Relaxed structures: Ga2SiSe

Films of Ga2SiSe with (110) faces were cut to different thicknesses. Each has the bulk's composition, and bare surfaces. The in-plane lattice was held at the bulk's, and all atoms relaxed.

Ga2SiSe (I-42d), relaxed in HSE06:
{"group": "I-42d", "cell": {"a": 5.696, "c": 11.517}, "sites": [["Ga", "8d", 0.224, 0.75, 0.125], ["Se", "4b", 0, 0, 0.5], ["Si", "4a", 0, 0, 0]]}

Ga2SiSe (I-42d), relaxed in PBEsol:
{"group": "I-42d", "cell": {"a": 5.663, "c": 11.449}, "sites": [["Ga", "8d", 0.2249, 0.75, 0.125], ["Se", "4b", 0, 0, 0.5], ["Si", "4a", 0, 0, 0]]}

Ga2SiSe (I-42d), relaxed in r2SCAN+rVV10:
{"group": "I-42d", "cell": {"a": 5.658, "c": 11.44}, "sites": [["Ga", "8d", 0.224, 0.75, 0.125], ["Se", "4b", 0, 0, 0.5], ["Si", "4a", 0, 0, 0]]}

The (110) surface of Ga2SiSe (I-42d), 4.0 Å film, relaxed in HSE06:
8
Lattice="7.0276 -0.0002 0 -2.41 6.6014 0 0 0 15.2036" pbc="T T F"
Si -1.015 3.295 6.143
Se 1.296 6.417 6.701
Ga 5.73 1.164 7.165
Ga 0.865 3.978 7.485
Ga 4.379 3.978 7.719
Ga 2.216 1.164 8.038
Se -2.218 6.417 8.503
Si 2.498 3.294 9.06

The (110) surface of Ga2SiSe (I-42d), 4.0 Å film, relaxed in PBEsol:
8
Lattice="6.9864 0.0001 0 -2.3956 6.5628 0 0 0 15.2036" pbc="T T F"
Si -1 3.278 6.138
Se 1.286 6.368 6.689
Ga 5.69 1.165 7.177
Ga 0.861 3.956 7.495
Ga 4.354 3.956 7.709
Ga 2.197 1.165 8.026
Se -2.208 6.368 8.515
Si 2.493 3.278 9.066

The (110) surface of Ga2SiSe (I-42d), 4.0 Å film, relaxed in r2SCAN:
8
Lattice="7.0062 0.0001 0 -2.4024 6.5815 0 0 0 15.2036" pbc="T T F"
Si -1.007 3.281 6.161
Se 1.289 6.397 6.697
Ga 5.707 1.163 7.171
Ga 0.866 3.968 7.486
Ga 4.37 3.968 7.718
Ga 2.204 1.163 8.033
Se -2.214 6.397 8.507
Si 2.496 3.281 9.043

The (110) surface of Ga2SiSe (I-42d), 4.0 Å film, relaxed in r2SCAN+rVV10:
8
Lattice="6.9805 -0.0002 0 -2.3938 6.5572 0 0 0 15.2036" pbc="T T F"
Si -1.002 3.271 6.153
Se 1.282 6.372 6.689
Ga 5.687 1.158 7.169
Ga 0.863 3.953 7.488
Ga 4.353 3.953 7.716
Ga 2.196 1.158 8.034
Se -2.208 6.372 8.514
Si 2.488 3.271 9.051

The (110) surface of Ga2SiSe (I-42d), 6.0 Å film, relaxed in HSE06:
12
Lattice="7.0276 -0.0002 0 -2.41 6.6014 0 0 0 17.206" pbc="T T F"
Si -1.219 3.45 6.046
Se 1.16 6.493 6.711
Ga 5.656 1.193 6.902
Ga 0.926 3.96 7
Ga 4.782 3.929 8.254
Si 2.514 3.157 8.603
Se -2.282 6.512 8.603
Ga 2.566 0.762 8.952
Ga 1.215 4.374 10.206
Ga 5.436 0.879 10.304
Se -1.084 3.285 10.495
Si 0.959 6.564 11.16

The (110) surface of Ga2SiSe (I-42d), 6.0 Å film, relaxed in PBEsol:
12
Lattice="6.9864 0.0001 0 -2.3956 6.5628 0 0 0 17.206" pbc="T T F"
Si -1.213 3.443 6.054
Se 1.143 6.458 6.709
Ga 5.623 1.209 6.934
Ga 0.922 3.946 7.022
Ga 4.773 3.898 8.265
Si 2.509 3.132 8.603
Se -2.255 6.464 8.603
Ga 2.566 0.743 8.941
Ga 1.201 4.343 10.184
Ga 5.383 0.867 10.272
Se -1.084 3.275 10.497
Si 0.94 6.521 11.152

The (110) surface of Ga2SiSe (I-42d), 6.0 Å film, relaxed in r2SCAN:
12
Lattice="7.0062 0.0001 0 -2.4024 6.5815 0 0 0 17.206" pbc="T T F"
Si -1.212 3.437 6.069
Se 1.157 6.48 6.695
Ga 5.642 1.193 6.909
Ga 0.927 3.964 7.005
Ga 4.765 3.909 8.262
Si 2.5 3.152 8.603
Se -2.267 6.487 8.603
Ga 2.566 0.765 8.944
Ga 1.198 4.351 10.201
Ga 5.417 0.873 10.297
Se -1.087 3.272 10.511
Si 0.96 6.541 11.137

The (110) surface of Ga2SiSe (I-42d), 6.0 Å film, relaxed in r2SCAN+rVV10:
12
Lattice="6.9805 -0.0002 0 -2.3938 6.5572 0 0 0 17.206" pbc="T T F"
Si -1.211 3.427 6.062
Se 1.148 6.457 6.703
Ga 5.623 1.191 6.912
Ga 0.923 3.944 7.006
Ga 4.752 3.894 8.259
Si 2.493 3.139 8.603
Se -2.259 6.463 8.603
Ga 2.559 0.758 8.947
Ga 1.198 4.338 10.199
Ga 5.396 0.866 10.294
Se -1.085 3.265 10.503
Si 0.952 6.519 11.144

The (110) surface of Ga2SiSe (I-42d), 8.0 Å film, relaxed in HSE06:
16
Lattice="7.0276 -0.0002 0 -2.41 6.6014 0 0 0 19.2083" pbc="T T F"
Si 5.774 3.429 6.132
Se 1.2 6.509 6.527
Ga 5.673 1.196 7.04
Ga 0.855 4.066 7.08
Ga 4.632 4.001 8.201
Ga 2.532 0.788 8.617
Si 2.413 3.182 8.634
Se -2.3 6.536 8.614
Se -1.095 3.235 10.594
Ga 1.328 4.088 10.591
Si 1.208 6.483 10.575
Ga 5.837 0.7 11.007
Ga 2.06 0.765 12.128
Ga 4.468 4.497 12.168
Se 2.405 3.208 12.682
Si 6.979 0.128 13.077

The (110) surface of Ga2SiSe (I-42d), 8.0 Å film, relaxed in PBEsol:
16
Lattice="6.9864 0.0001 0 -2.3956 6.5628 0 0 0 19.2083" pbc="T T F"
Si 5.723 3.446 6.184
Se 1.18 6.46 6.517
Ga 5.604 1.215 7.07
Ga 0.857 4.041 7.124
Ga 4.646 3.955 8.302
Ga 2.521 0.763 8.616
Se -2.289 6.504 8.624
Si 2.417 3.148 8.655
Se -1.092 3.223 10.584
Ga 1.324 4.045 10.592
Si 1.219 6.429 10.553
Ga 5.843 0.674 10.907
Ga 2.055 0.759 12.084
Ga 4.406 4.497 12.138
Se 2.378 3.179 12.691
Si 6.921 0.165 13.024

The (110) surface of Ga2SiSe (I-42d), 8.0 Å film, relaxed in r2SCAN:
16
Lattice="7.0062 0.0001 0 -2.4024 6.5815 0 0 0 19.2083" pbc="T T F"
Si -1.248 3.42 6.157
Se 1.191 6.493 6.532
Ga 5.652 1.196 7.045
Ga 0.857 4.058 7.086
Ga 4.624 3.976 8.22
Ga 2.523 0.789 8.63
Si 2.406 3.173 8.631
Se -2.294 6.513 8.614
Se -1.092 3.222 10.595
Ga 1.322 4.079 10.578
Si 1.205 6.464 10.577
Ga 5.825 0.685 10.988
Ga 2.058 0.767 12.122
Ga 4.45 4.486 12.163
Se 2.393 3.202 12.676
Si -0.047 0.129 13.051

The (110) surface of Ga2SiSe (I-42d), 8.0 Å film, relaxed in r2SCAN+rVV10:
16
Lattice="6.9805 -0.0002 0 -2.3938 6.5572 0 0 0 19.2083" pbc="T T F"
Si 5.73 3.417 6.164
Se 1.183 6.467 6.532
Ga 5.625 1.196 7.051
Ga 0.855 4.04 7.093
Ga 4.619 3.957 8.245
Ga 2.515 0.779 8.63
Si 2.401 3.157 8.637
Se -2.288 6.493 8.623
Se -1.091 3.214 10.586
Ga 1.318 4.057 10.578
Si 1.204 6.436 10.572
Ga 5.816 0.679 10.964
Ga 2.052 0.761 12.115
Ga 4.428 4.475 12.157
Se 2.38 3.189 12.676
Si 6.926 0.139 13.044

The (110) surface of Ga2SiSe (I-42d), 10.0 Å film, relaxed in HSE06:
20
Lattice="7.0276 -0.0002 0 -2.41 6.6014 0 0 0 21.2106" pbc="T T F"
Si 5.746 3.488 6.16
Se 1.146 6.542 6.556
Ga 5.616 1.233 6.981
Ga 0.849 4.079 7.091
Ga 4.687 3.953 8.317
Se -2.313 6.541 8.515
Si 2.421 3.212 8.649
Ga 2.494 0.818 8.669
Se -1.132 3.25 10.605
Ga 1.271 4.141 10.55
Si 1.186 6.544 10.605
Ga 5.882 0.686 10.66
Ga 2.395 0.678 12.542
Si -2.289 6.527 12.562
Se 2.399 3.23 12.696
Ga 4.82 4.144 12.893
Ga 5.796 1.104 14.12
Ga 0.666 4.203 14.229
Se 1.174 6.583 14.654
Si 5.62 3.308 15.051

The (110) surface of Ga2SiSe (I-42d), 10.0 Å film, relaxed in PBEsol:
20
Lattice="6.9864 0.0001 0 -2.3956 6.5628 0 0 0 21.2106" pbc="T T F"
Si 5.707 3.491 6.193
Se 1.13 6.504 6.565
Ga 5.566 1.251 7.024
Ga 0.841 4.065 7.144
Ga 4.674 3.923 8.356
Se -2.293 6.497 8.512
Ga 2.481 0.801 8.676
Si 2.416 3.188 8.677
Ga 5.858 0.678 10.638
Se -1.122 3.229 10.605
Ga 1.272 4.109 10.573
Si 1.186 6.501 10.605
Ga 2.394 0.676 12.534
Si -2.266 6.481 12.534
Se 2.392 3.207 12.699
Ga 4.804 4.108 12.855
Ga 5.752 1.098 14.067
Ga 0.634 4.187 14.187
Se 1.164 6.553 14.646
Si 5.564 3.286 15.018

The (110) surface of Ga2SiSe (I-42d), 10.0 Å film, relaxed in r2SCAN:
20
Lattice="7.0062 0.0001 0 -2.4024 6.5815 0 0 0 21.2106" pbc="T T F"
Si 5.733 3.475 6.18
Se 1.14 6.528 6.562
Ga 5.599 1.234 6.994
Ga 0.848 4.075 7.101
Ga 4.672 3.934 8.323
Se -2.305 6.517 8.519
Ga 2.485 0.819 8.679
Si 2.412 3.204 8.65
Ga 1.271 4.131 10.547
Se -1.127 3.239 10.605
Si 1.183 6.524 10.605
Ga 5.863 0.68 10.664
Ga 2.385 0.676 12.532
Si -2.283 6.508 12.561
Se 2.396 3.222 12.691
Ga 4.812 4.135 12.887
Ga 5.771 1.097 14.11
Ga 0.661 4.19 14.217
Se 1.165 6.563 14.648
Si 5.608 3.295 15.031

The (110) surface of Ga2SiSe (I-42d), 10.0 Å film, relaxed in r2SCAN+rVV10:
20
Lattice="6.9805 -0.0002 0 -2.3938 6.5572 0 0 0 21.2106" pbc="T T F"
Si 5.707 3.469 6.186
Se 1.132 6.504 6.567
Ga 5.576 1.233 7.002
Ga 0.845 4.058 7.112
Ga 4.66 3.918 8.335
Se -2.297 6.492 8.522
Ga 2.475 0.81 8.682
Si 2.405 3.19 8.66
Se -1.123 3.227 10.605
Ga 1.268 4.112 10.554
Si 1.18 6.498 10.605
Ga 5.846 0.677 10.656
Ga 2.381 0.675 12.528
Si -2.272 6.483 12.551
Se 2.388 3.21 12.688
Ga 4.797 4.115 12.875
Ga 5.751 1.093 14.098
Ga 0.654 4.175 14.209
Se 1.159 6.542 14.643
Si 5.579 3.285 15.025
